Relaxed structures: Cu2Nb8O21

In Cu2Nb8O21, one O atom in 21 (site 3 of 8) was replaced by Si or Ge. All runs used one cell of 31 atoms, in which the atoms and the lattice relaxed.

Cu2Nb8O21 (C2/m), relaxed in HSE06:
{"group": "C2/m", "cell": {"a": 10.537, "b": 6.416, "c": 10.157, "beta": 100.23}, "sites": [["Cu", "4g", 0, 0.2499, 0], ["Nb", "4i", 0.0015, 0, 0.6853], ["Nb", "4i", 0.1204, 0.5, 0.334], ["Nb", "4i", 0.1992, 0.5, 0.7279], ["Nb", "4i", 0.2439, 0, 0.9351], ["O", "2c", 0, 0, 0.5], ["O", "4i", 0.0527, 0, 0.8876], ["O", "4i", 0.0915, 0.5, 0.1109], ["O", "4i", 0.163, 0.5, 0.5094], ["O", "4i", 0.2025, 0, 0.7239], ["O", "8j", 0.046, 0.3149, 0.6879], ["O", "8j", 0.1576, 0.1828, 0.3129], ["O", "8j", 0.2298, 0.3206, 0.8932]]}

Cu2Nb8O21 (C2/m), relaxed in PBEsol:
{"group": "C2/m", "cell": {"a": 10.536, "b": 6.408, "c": 10.152, "beta": 100.3}, "sites": [["Cu", "4g", 0, 0.2502, 0], ["Nb", "4i", 0.0015, 0, 0.6862], ["Nb", "4i", 0.12, 0.5, 0.3335], ["Nb", "4i", 0.1992, 0.5, 0.7271], ["Nb", "4i", 0.2452, 0, 0.9357], ["O", "2c", 0, 0, 0.5], ["O", "4i", 0.0506, 0, 0.8913], ["O", "4i", 0.0863, 0.5, 0.1096], ["O", "4i", 0.1631, 0.5, 0.5111], ["O", "4i", 0.2029, 0, 0.7253], ["O", "8j", 0.046, 0.3139, 0.688], ["O", "8j", 0.158, 0.1843, 0.3134], ["O", "8j", 0.23, 0.319, 0.8923]]}

Cu2Nb8O21 (C2/m), relaxed in r2SCAN:
{"group": "C2/m", "cell": {"a": 10.576, "b": 6.433, "c": 10.192, "beta": 100.27}, "sites": [["Cu", "4g", 0, 0.2498, 0], ["Nb", "4i", 0.0014, 0, 0.6857], ["Nb", "4i", 0.1204, 0.5, 0.334], ["Nb", "4i", 0.1991, 0.5, 0.7275], ["Nb", "4i", 0.2445, 0, 0.9353], ["O", "2c", 0, 0, 0.5], ["O", "4i", 0.0508, 0, 0.8899], ["O", "4i", 0.0881, 0.5, 0.1092], ["O", "4i", 0.1626, 0.5, 0.5103], ["O", "4i", 0.2027, 0, 0.7248], ["O", "8j", 0.046, 0.3143, 0.6885], ["O", "8j", 0.1581, 0.1837, 0.3134], ["O", "8j", 0.2302, 0.3197, 0.8927]]}

Cu2Nb8O21 (C2/m), relaxed in r2SCAN+D3(BJ):
{"group": "C2/m", "cell": {"a": 10.545, "b": 6.418, "c": 10.165, "beta": 100.27}, "sites": [["Cu", "4g", 0, 0.2499, 0], ["Nb", "4i", 0.0015, 0, 0.6858], ["Nb", "4i", 0.1203, 0.5, 0.334], ["Nb", "4i", 0.1992, 0.5, 0.7272], ["Nb", "4i", 0.2448, 0, 0.9353], ["O", "2c", 0, 0, 0.5], ["O", "4i", 0.0507, 0, 0.8903], ["O", "4i", 0.0874, 0.5, 0.1095], ["O", "4i", 0.1635, 0.5, 0.5107], ["O", "4i", 0.2027, 0, 0.7247], ["O", "8j", 0.046, 0.3142, 0.6877], ["O", "8j", 0.158, 0.184, 0.3131], ["O", "8j", 0.2298, 0.3195, 0.8926]]}

Ge substituting for O (site 3 of 8) in Cu2Nb8O21 (C2/m), 1 in 21, relaxed in HSE06 (doubtful: the result may have an error that comes from the set-up or the analysis):
31
Lattice="5.5314 -3.2063 -0.0076 5.5314 3.2063 -0.0076 -1.906 0 9.9412" pbc="T T T"
Nb 8.174 0 0.746
O 6.359 0 1.05
O 2.778 -1.177 1.173
O 10.221 0 1.169
O 2.778 1.177 1.173
O 8.213 0 2.737
Nb 2.87 0 2.752
O 4.521 -1.191 3.043
O 4.521 1.191 3.043
Nb -0.526 0 3.059
O 6.692 -2.058 3.181
O 6.692 2.058 3.181
Nb 6.236 0 3.324
O 3.1 0 4.801
O 9.691 0 4.857
O 6.337 0 5.097
Nb 3.258 0 6.561
Nb 9.481 0 6.657
Ge 0.85 0 6.795
O 2.382 -1.952 6.87
O 4.812 -1.251 6.893
O 4.812 1.251 6.893
O 2.382 1.952 6.87
Nb 6.361 0 7.309
O 6.384 -1.155 8.912
O -1.07 0 8.868
O 2.745 0 8.901
O 6.384 1.155 8.912
Nb 0.886 0 9.402
Cu 3.616 -1.618 9.779
Cu 3.616 1.618 9.779

Ge substituting for O (site 3 of 8) in Cu2Nb8O21 (C2/m), 1 in 21, relaxed in PBEsol (doubtful: the result may have an error that comes from the set-up or the analysis):
31
Lattice="5.6244 -3.178 -0.0001 5.6244 3.178 -0.0001 -1.9249 0 9.7098" pbc="T T T"
Nb 8.383 0 0.715
O 6.481 0 0.992
O 2.846 -1.162 1.134
O 10.421 0 1.083
O 2.846 1.162 1.134
O 8.358 0 2.686
Nb 2.959 0 2.782
O 4.661 -1.202 2.922
O 4.661 1.202 2.922
O 6.843 -2.031 3.145
Nb -0.488 0 3.078
O 6.843 2.031 3.145
Nb 6.362 0 3.193
O 3.232 0 4.69
O 9.807 0 4.781
O 6.405 0 5.023
Ge 0.798 0 6.236
Nb 3.191 0 6.56
O 2.397 -1.931 6.704
Nb 9.602 0 6.669
O 2.397 1.931 6.704
O 4.815 -1.241 6.771
O 4.815 1.241 6.771
Nb 6.388 0 7.069
O 6.493 -1.185 8.661
O -1.055 0 8.672
O 2.866 0 8.734
O 6.493 1.185 8.661
Nb 0.975 0 9.155
Cu 3.712 -1.613 9.708
Cu 3.712 1.613 9.708

Ge substituting for O (site 3 of 8) in Cu2Nb8O21 (C2/m), 1 in 21, relaxed in r2SCAN (doubtful: the result may have an error that comes from the set-up or the analysis):
31
Lattice="5.6143 -3.2044 -0.0023 5.6143 3.2044 -0.0023 -1.9252 0 9.8031" pbc="T T T"
Nb 8.33 0 0.73
O 6.454 0 1.002
O 2.818 -1.171 1.145
O 10.384 0 1.12
O 2.818 1.171 1.145
O 8.321 0 2.704
Nb 2.934 0 2.763
O 4.627 -1.202 2.958
O 4.627 1.202 2.958
Nb -0.506 0 3.074
O 6.811 -2.051 3.172
O 6.811 2.051 3.172
Nb 6.334 0 3.252
O 3.23 0 4.733
O 9.794 0 4.803
O 6.413 0 5.063
Ge 0.84 0 6.458
Nb 3.247 0 6.557
Nb 9.623 0 6.675
O 2.424 -1.952 6.774
O 4.844 -1.248 6.822
O 4.844 1.248 6.822
O 2.424 1.952 6.774
Nb 6.425 0 7.16
O 6.485 -1.178 8.755
O -1.094 0 8.764
O 2.832 0 8.812
O 6.485 1.178 8.755
Nb 0.943 0 9.232
Cu 3.685 -1.622 9.761
Cu 3.685 1.622 9.761

Ge substituting for O (site 3 of 8) in Cu2Nb8O21 (C2/m), 1 in 21, relaxed in r2SCAN+D3(BJ) (doubtful: the result may have an error that comes from the set-up or the analysis):
31
Lattice="5.6021 -3.1947 -0.0009 5.6021 3.1947 -0.0009 -1.9186 0 9.7525" pbc="T T T"
Nb 8.328 0 0.72
O 6.444 0 1.001
O 2.807 -1.167 1.134
O 10.364 0 1.107
O 2.807 1.167 1.134
O 8.313 0 2.694
Nb 2.927 0 2.759
O 4.622 -1.201 2.932
O 4.622 1.201 2.932
Nb -0.508 0 3.083
O 6.802 -2.044 3.168
Nb 6.325 0 3.225
O 6.802 2.044 3.168
O 3.238 0 4.707
O 9.76 0 4.784
O 6.393 0 5.041
Ge 0.831 0 6.359
Nb 3.227 0 6.54
O 2.415 -1.945 6.734
Nb 9.602 0 6.679
O 2.415 1.945 6.734
O 4.829 -1.246 6.791
O 4.829 1.246 6.791
Nb 6.404 0 7.112
O 6.474 -1.178 8.705
O -1.088 0 8.718
O 6.474 1.178 8.705
O 2.841 0 8.765
Nb 0.956 0 9.177
Cu 3.678 -1.618 9.746
Cu 3.678 1.618 9.746
